Relaxed structures: ScN

One point defect at a time was put into ScN: N vacancy; Sc vacancy; Li interstitial. The perfect cell has 32 atoms. Its lattice was held, and the atoms relaxed.

A neutral Li interstitial in ScN (Fm-3m), 32-atom cell, relaxed in r2SCAN (VASP):
{"group": "I-43m", "cell": {"a": 9.02}, "sites": [["Li", "2a", 0, 0, 0], ["N", "8c", 0.123, 0.123, 0.123], ["N", "24g", 0.1231, 0.3734, 0.3734], ["Sc", "8c", 0.1379, 0.1379, 0.8621], ["Sc", "24g", 0.1227, 0.1227, 0.373]]}

A neutral Li interstitial in ScN (Fm-3m), 32-atom cell, relaxed in PBEsol (Quantum ESPRESSO):
{"group": "I-43m", "cell": {"a": 8.93}, "sites": [["Li", "2a", 0, 0, 0], ["N", "8c", 0.123, 0.123, 0.123], ["N", "24g", 0.123, 0.3733, 0.3733], ["Sc", "8c", 0.1377, 0.1377, 0.8623], ["Sc", "24g", 0.1227, 0.1227, 0.3731]]}
